Relaxed structures: Ca2AuAs

One point defect at a time was put into strained Ca2AuAs: Au-on-Ca antisite; As vacancy. The perfect cell has 32 atoms. Its lattice was held, and the atoms relaxed.

A neutral Au-on-Ca antisite in Ca2AuAs (Immm), under -3% of biaxial strain in the (110) plane (on the ordered crystal's own axes), 32-atom cell, relaxed in PBEsol (GPAW):
32
Lattice="9.8085 0 0 -4.9042 6.9357 5.1712 -4.9042 -6.9357 5.1712" pbc="T T T"
Au -2.411 -3.417 2.586
Au 2.411 -3.417 2.586
Ca 0 -1.653 2.586
Ca 4.904 -1.639 2.586
As 2.545 0.116 2.586
As 7.263 0.116 2.586
Au 4.904 1.502 2.586
Ca 0 1.796 2.586
Au 2.57 3.343 2.586
Au 7.239 3.343 2.586
As 4.904 -3.493 5.109
Ca -2.526 1.743 5.13
Ca 2.526 1.743 5.13
As 4.904 3.474 5.14
Ca -2.452 5.19 5.134
Ca 2.452 5.19 5.134
Au -4.904 -6.906 5.191
Ca -2.379 -5.192 5.213
Ca 2.379 -5.192 5.213
As 0 -3.462 5.203
Ca -2.452 -1.746 5.208
Ca 2.452 -1.746 5.208
Au -4.904 -0.059 5.241
Au 0 0.029 5.151
As 0 3.443 5.233
Ca -4.904 -1.771 7.757
Ca 0 -1.805 7.757
As -2.41 0.05 7.757
As 2.41 0.05 7.757
Ca -4.904 1.729 7.757
Ca 0 1.764 7.757
Au -4.904 -0.059 10.272

A neutral As vacancy in Ca2AuAs (Immm), under -3% of biaxial strain in the (110) plane (on the ordered crystal's own axes), 32-atom cell, spin-polarized, relaxed in PBEsol (GPAW):
{"group": "Immm", "cell": {"a": 9.808, "b": 10.342, "c": 13.871}, "sites": [["As", "2a", 0, 0, 0], ["As", "2b", 0, 0.5, 0.5], ["As", "2c", 0, 0, 0.5], ["As", "8k", 0.25, 0.25, 0.25], ["Au", "4i", 0, 0, 0.2541], ["Au", "4j", 0, 0.5, 0.2454], ["Au", "8n", 0.2415, 0.2597, 0], ["Ca", "8l", 0, 0.2447, 0.1279], ["Ca", "8l", 0, 0.2496, 0.3755], ["Ca", "8m", 0.2477, 0.5, 0.124], ["Ca", "8m", 0.2494, 0, 0.1252]]}
